Relaxed structures: Sn3GeSi

Shear strain was applied to Sn3GeSi between [1-100] and [0001]. The strain is the decrease of the right angle between them, in hundredths of a radian. Only the atoms relaxed in the strained cells.

Sn3GeSi (R3m), relaxed in r2SCAN (our DFT code):
{"group": "R3m", "cell": {"a": 4.368, "c": 53.423}, "sites": [["Ge", "3a", 0, 0, 0.7491], ["Ge", "3a", 0, 0, 0.8989], ["Si", "3a", 0, 0, 0.1473], ["Si", "3a", 0, 0, 0.7041], ["Sn", "3a", 0, 0, 0.0985], ["Sn", "3a", 0, 0, 0.3026], ["Sn", "3a", 0, 0, 0.3556], ["Sn", "3a", 0, 0, 0.496], ["Sn", "3a", 0, 0, 0.5494], ["Sn", "3a", 0, 0, 0.9484]]}

Sn3GeSi (R3m), relaxed in PBEsol (our DFT code):
{"group": "R3m", "cell": {"a": 4.357, "c": 53.18}, "sites": [["Ge", "3a", 0, 0, 0.7492], ["Ge", "3a", 0, 0, 0.8986], ["Si", "3a", 0, 0, 0.1475], ["Si", "3a", 0, 0, 0.7041], ["Sn", "3a", 0, 0, 0.0986], ["Sn", "3a", 0, 0, 0.3027], ["Sn", "3a", 0, 0, 0.3558], ["Sn", "3a", 0, 0, 0.4959], ["Sn", "3a", 0, 0, 0.5494], ["Sn", "3a", 0, 0, 0.9482]]}

Sn3GeSi (R3m), relaxed in LDA (VASP):
{"group": "R3m", "cell": {"a": 4.337, "c": 52.924}, "sites": [["Ge", "3a", 0, 0, 0.1013], ["Ge", "3a", 0, 0, 0.2507], ["Si", "3a", 0, 0, 0.296], ["Si", "3a", 0, 0, 0.8525], ["Sn", "3a", 0, 0, 0.0518], ["Sn", "3a", 0, 0, 0.4506], ["Sn", "3a", 0, 0, 0.5039], ["Sn", "3a", 0, 0, 0.6444], ["Sn", "3a", 0, 0, 0.6974], ["Sn", "3a", 0, 0, 0.9015]]}

Sn3GeSi (R3m), relaxed in MS-B86bl (VASP):
{"group": "R3m", "cell": {"a": 4.389, "c": 53.609}, "sites": [["Ge", "3a", 0, 0, 0.1011], ["Ge", "3a", 0, 0, 0.251], ["Si", "3a", 0, 0, 0.296], ["Si", "3a", 0, 0, 0.8527], ["Sn", "3a", 0, 0, 0.0517], ["Sn", "3a", 0, 0, 0.4505], ["Sn", "3a", 0, 0, 0.5039], ["Sn", "3a", 0, 0, 0.6443], ["Sn", "3a", 0, 0, 0.6973], ["Sn", "3a", 0, 0, 0.9016]]}

Sn3GeSi (R3m), relaxed in HISS (our DFT code):
{"group": "R3m", "cell": {"a": 4.323, "c": 53.144}, "sites": [["Ge", "3a", 0, 0, 0.1007], ["Ge", "3a", 0, 0, 0.2511], ["Si", "3a", 0, 0, 0.2962], ["Si", "3a", 0, 0, 0.8525], ["Sn", "3a", 0, 0, 0.0513], ["Sn", "3a", 0, 0, 0.4505], ["Sn", "3a", 0, 0, 0.5036], ["Sn", "3a", 0, 0, 0.645], ["Sn", "3a", 0, 0, 0.6978], ["Sn", "3a", 0, 0, 0.9013]]}

Sn3GeSi (R3m), relaxed in HSE06 (our DFT code):
{"group": "R3m", "cell": {"a": 4.353, "c": 53.552}, "sites": [["Ge", "3a", 0, 0, 0.7489], ["Ge", "3a", 0, 0, 0.8992], ["Si", "3a", 0, 0, 0.1475], ["Si", "3a", 0, 0, 0.7039], ["Sn", "3a", 0, 0, 0.0988], ["Sn", "3a", 0, 0, 0.3022], ["Sn", "3a", 0, 0, 0.355], ["Sn", "3a", 0, 0, 0.4964], ["Sn", "3a", 0, 0, 0.5495], ["Sn", "3a", 0, 0, 0.9486]]}

Sn3GeSi (R3m), +1.8% shear strain between [1-100] and [0001], relaxed in r2SCAN (our DFT code):
{"group": "Cm", "cell": {"a": 7.566, "b": 4.368, "c": 17.943, "beta": 97.05}, "sites": [["Ge", "2a", 0.2494, 0.5, 0.2474], ["Ge", "2a", 0.3979, 0.5, 0.6968], ["Si", "2a", 0.1464, 0, 0.442], ["Si", "2a", 0.2061, 0.5, 0.1123], ["Sn", "2a", 0.0495, 0.5, 0.6481], ["Sn", "2a", 0.0975, 0, 0.2954], ["Sn", "2a", 0.3015, 0, 0.9079], ["Sn", "2a", 0.3587, 0, 0.0669], ["Sn", "2a", 0.4491, 0.5, 0.8452], ["Sn", "2a", 0.494, 0, 0.488]]}

Sn3GeSi (R3m), +1.8% shear strain between [1-100] and [0001], relaxed in PBEsol (our DFT code):
{"group": "Cm", "cell": {"a": 7.547, "b": 4.357, "c": 17.86, "beta": 97.06}, "sites": [["Ge", "2a", 0.2495, 0.5, 0.2477], ["Ge", "2a", 0.3977, 0.5, 0.696], ["Si", "2a", 0.1467, 0, 0.4424], ["Si", "2a", 0.2061, 0.5, 0.1122], ["Sn", "2a", 0.0496, 0.5, 0.648], ["Sn", "2a", 0.0975, 0, 0.2956], ["Sn", "2a", 0.3013, 0, 0.9083], ["Sn", "2a", 0.3589, 0, 0.0674], ["Sn", "2a", 0.4487, 0.5, 0.8447], ["Sn", "2a", 0.494, 0, 0.4878]]}

Sn3GeSi (R3m), +1.8% shear strain between [1-100] and [0001], relaxed in HISS (our DFT code):
{"group": "Cm", "cell": {"a": 7.489, "b": 4.324, "c": 17.848, "beta": 97.01}, "sites": [["Ge", "2a", 0.2493, 0.5, 0.2467], ["Ge", "2a", 0.3991, 0.5, 0.6979], ["Si", "2a", 0.1466, 0, 0.4425], ["Si", "2a", 0.205, 0.5, 0.1115], ["Sn", "2a", 0.0505, 0.5, 0.6486], ["Sn", "2a", 0.0981, 0, 0.2962], ["Sn", "2a", 0.3008, 0, 0.9066], ["Sn", "2a", 0.3571, 0, 0.0649], ["Sn", "2a", 0.4492, 0.5, 0.846], ["Sn", "2a", 0.4944, 0, 0.4892]]}

Sn3GeSi (R3m), +1.8% shear strain between [1-100] and [0001], relaxed in HSE06 (our DFT code):
{"group": "Cm", "cell": {"a": 7.541, "b": 4.353, "c": 17.981, "beta": 97.0}, "sites": [["Ge", "2a", 0.2493, 0.5, 0.2467], ["Ge", "2a", 0.3988, 0.5, 0.6976], ["Si", "2a", 0.1465, 0, 0.4424], ["Si", "2a", 0.2053, 0.5, 0.1117], ["Sn", "2a", 0.0501, 0.5, 0.6485], ["Sn", "2a", 0.0981, 0, 0.2964], ["Sn", "2a", 0.3014, 0, 0.9067], ["Sn", "2a", 0.3574, 0, 0.0651], ["Sn", "2a", 0.449, 0.5, 0.8458], ["Sn", "2a", 0.4943, 0, 0.4891]]}

Sn3GeSi (R3m), +3.6% shear strain between [1-100] and [0001], relaxed in r2SCAN (our DFT code):
{"group": "Cm", "cell": {"a": 7.567, "b": 4.368, "c": 17.9, "beta": 96.03}, "sites": [["Ge", "2a", 0.2497, 0.5, 0.2473], ["Ge", "2a", 0.3968, 0.5, 0.6969], ["Si", "2a", 0.1456, 0, 0.442], ["Si", "2a", 0.208, 0.5, 0.1123], ["Sn", "2a", 0.0496, 0.5, 0.6481], ["Sn", "2a", 0.0967, 0, 0.2955], ["Sn", "2a", 0.3002, 0, 0.908], ["Sn", "2a", 0.3616, 0, 0.0669], ["Sn", "2a", 0.4497, 0.5, 0.8452], ["Sn", "2a", 0.4921, 0, 0.488]]}

Sn3GeSi (R3m), +3.6% shear strain between [1-100] and [0001], relaxed in PBEsol (our DFT code):
{"group": "Cm", "cell": {"a": 7.548, "b": 4.357, "c": 17.818, "beta": 96.05}, "sites": [["Ge", "2a", 0.2498, 0.5, 0.2477], ["Ge", "2a", 0.3968, 0.5, 0.6962], ["Si", "2a", 0.1458, 0, 0.4423], ["Si", "2a", 0.2081, 0.5, 0.1122], ["Sn", "2a", 0.0498, 0.5, 0.6478], ["Sn", "2a", 0.0966, 0, 0.2956], ["Sn", "2a", 0.2999, 0, 0.9084], ["Sn", "2a", 0.3621, 0, 0.0673], ["Sn", "2a", 0.4491, 0.5, 0.8448], ["Sn", "2a", 0.492, 0, 0.4878]]}

Sn3GeSi (R3m), +3.6% shear strain between [1-100] and [0001], relaxed in HISS (our DFT code):
{"group": "Cm", "cell": {"a": 7.49, "b": 4.324, "c": 17.806, "beta": 95.99}, "sites": [["Ge", "2a", 0.2495, 0.5, 0.2467], ["Ge", "2a", 0.3983, 0.5, 0.6979], ["Si", "2a", 0.146, 0, 0.4425], ["Si", "2a", 0.2066, 0.5, 0.1115], ["Sn", "2a", 0.0508, 0.5, 0.6486], ["Sn", "2a", 0.0971, 0, 0.2963], ["Sn", "2a", 0.2995, 0, 0.9066], ["Sn", "2a", 0.3597, 0, 0.0648], ["Sn", "2a", 0.4496, 0.5, 0.846], ["Sn", "2a", 0.4928, 0, 0.4892]]}

Sn3GeSi (R3m), +3.6% shear strain between [1-100] and [0001], relaxed in HSE06 (our DFT code):
{"group": "Cm", "cell": {"a": 7.542, "b": 4.353, "c": 17.938, "beta": 95.99}, "sites": [["Ge", "2a", 0.2496, 0.5, 0.2467], ["Ge", "2a", 0.3979, 0.5, 0.6976], ["Si", "2a", 0.1457, 0, 0.4424], ["Si", "2a", 0.2068, 0.5, 0.1117], ["Sn", "2a", 0.0504, 0.5, 0.6485], ["Sn", "2a", 0.0973, 0, 0.2964], ["Sn", "2a", 0.3004, 0, 0.9068], ["Sn", "2a", 0.36, 0, 0.065], ["Sn", "2a", 0.4497, 0.5, 0.8458], ["Sn", "2a", 0.4924, 0, 0.4891]]}

Sn3GeSi (R3m), +5.4% shear strain between [1-100] and [0001], relaxed in r2SCAN (our DFT code):
{"group": "Cm", "cell": {"a": 7.569, "b": 4.368, "c": 17.859, "beta": 95.02}, "sites": [["Ge", "2a", 0.25, 0.5, 0.2473], ["Ge", "2a", 0.396, 0.5, 0.6969], ["Si", "2a", 0.1447, 0, 0.442], ["Si", "2a", 0.21, 0.5, 0.1123], ["Sn", "2a", 0.05, 0.5, 0.6479], ["Sn", "2a", 0.0958, 0, 0.2955], ["Sn", "2a", 0.2988, 0, 0.9082], ["Sn", "2a", 0.3647, 0, 0.0669], ["Sn", "2a", 0.45, 0.5, 0.8451], ["Sn", "2a", 0.49, 0, 0.488]]}

Sn3GeSi (R3m), +5.4% shear strain between [1-100] and [0001], relaxed in PBEsol (our DFT code):
{"group": "Cm", "cell": {"a": 7.55, "b": 4.357, "c": 17.776, "beta": 95.03}, "sites": [["Ge", "2a", 0.2502, 0.5, 0.2477], ["Ge", "2a", 0.3958, 0.5, 0.6963], ["Si", "2a", 0.1448, 0, 0.4423], ["Si", "2a", 0.2104, 0.5, 0.1121], ["Sn", "2a", 0.05, 0.5, 0.6478], ["Sn", "2a", 0.0958, 0, 0.2956], ["Sn", "2a", 0.2984, 0, 0.9085], ["Sn", "2a", 0.3654, 0, 0.0672], ["Sn", "2a", 0.4494, 0.5, 0.8448], ["Sn", "2a", 0.4898, 0, 0.4878]]}

Sn3GeSi (R3m), +5.4% shear strain between [1-100] and [0001], relaxed in LDA (VASP):
{"group": "Cm", "cell": {"a": 7.516, "b": 4.338, "c": 17.688, "beta": 95.04}, "sites": [["Ge", "2a", 0.2501, 0.5, 0.2477], ["Ge", "2a", 0.3958, 0.5, 0.6964], ["Si", "2a", 0.145, 0, 0.4425], ["Si", "2a", 0.2103, 0.5, 0.1118], ["Sn", "2a", 0.0501, 0.5, 0.648], ["Sn", "2a", 0.0956, 0, 0.2955], ["Sn", "2a", 0.2983, 0, 0.9082], ["Sn", "2a", 0.3652, 0, 0.0667], ["Sn", "2a", 0.4495, 0.5, 0.8449], ["Sn", "2a", 0.49, 0, 0.4883]]}

Sn3GeSi (R3m), +5.4% shear strain between [1-100] and [0001], relaxed in HISS (our DFT code):
{"group": "Cm", "cell": {"a": 7.491, "b": 4.324, "c": 17.765, "beta": 94.98}, "sites": [["Ge", "2a", 0.2499, 0.5, 0.2467], ["Ge", "2a", 0.3976, 0.5, 0.6979], ["Si", "2a", 0.1452, 0, 0.4425], ["Si", "2a", 0.2083, 0.5, 0.1114], ["Sn", "2a", 0.0512, 0.5, 0.6485], ["Sn", "2a", 0.0963, 0, 0.2962], ["Sn", "2a", 0.2984, 0, 0.9067], ["Sn", "2a", 0.3623, 0, 0.0648], ["Sn", "2a", 0.45, 0.5, 0.8461], ["Sn", "2a", 0.4909, 0, 0.4892]]}

Sn3GeSi (R3m), +5.4% shear strain between [1-100] and [0001], relaxed in HSE06 (our DFT code):
{"group": "Cm", "cell": {"a": 7.543, "b": 4.353, "c": 17.897, "beta": 94.97}, "sites": [["Ge", "2a", 0.25, 0.5, 0.2468], ["Ge", "2a", 0.3969, 0.5, 0.6977], ["Si", "2a", 0.1451, 0, 0.4424], ["Si", "2a", 0.2084, 0.5, 0.1116], ["Sn", "2a", 0.0504, 0.5, 0.6485], ["Sn", "2a", 0.0965, 0, 0.2963], ["Sn", "2a", 0.2994, 0, 0.9069], ["Sn", "2a", 0.3625, 0, 0.0651], ["Sn", "2a", 0.4502, 0.5, 0.8459], ["Sn", "2a", 0.4907, 0, 0.489]]}
